Crystal record: HfZr2SnO8 (P-1)

HfZr2SnO8 was built from HfTi3O8 (C2/m; itself made from TiO2 by substitution) by replacing Ti by Zr, then replacing 33.3% of the Zr by Sn in an ordered pattern.

The geometry is from PBEsol (GPAW, 800 eV cutoff) under symmetry constraints. Single-point runs followed with the hybrid HSE06 (VASP). Values from the machine-learned potential SevenNet-l3i5 follow a separate relaxation.

Computing times, on virtual CPUs of a shared server
Method | k-points | One run
PBEsol (GPAW) | 4×4×5 | 3.1 min on 4 CPUs
rSCAN (VASP) | 4×4×5 | not given
HSE06 (VASP) | 3×3×3 | not given
SevenNet-l3i5 | n/a | 1 s on 1 CPU
One run is the wall time to compute the 12-atom cell from scratch, at fixed geometry with those k-points, plus any analysis of its bands, orbitals and charges, which differs between methods.

The crystal is triclinic (P-1). Its primitive cell in POSCAR format:
HfZr2SnO8
1.0
4.8248 3.2266 0.0026
4.8221 -3.2227 0.0025
0.03 -0.0001 -4.8253
O Sn Zr Hf
8 1 2 1
Direct
0.3451 0.3499 0.6937
0.152 0.6534 0.1991
0.848 0.3466 0.8009
0.1507 0.155 0.3048
0.8493 0.845 0.6952
0.6528 0.1514 0.1906
0.3472 0.8486 0.8094
0.6549 0.6501 0.3063
0 0.5 0.5
0.5 0 0.5
0.5 0.5 0
0 0 0

Band gap (eV): PBEsol gives 2.62, HSE06 gives 4.31
Formation energy (eV/atom): PBEsol gives −3.038, SevenNet-l3i5 gives −2.927
Volume per atom (Å³): PBEsol gives 12.51, SevenNet-l3i5 gives 13.01
Bulk modulus (GPa): SevenNet-l3i5 gives 196
Harmonic-mean electron mass (m_e): PBEsol gives 0.546
Harmonic-mean hole mass (m_e): PBEsol gives 1.83

In PBEsol the gap is direct; the valence edge is mainly O p; the conduction edge is mainly Zr d and Sn s.

At 0 K, SevenNet-l3i5 finds no imaginary vibration in a supercell of 24 atoms. Its PBEsol energy of mixing from HfZr3O8 and HfSn3O8 in the C2/m structure is +13 meV/atom.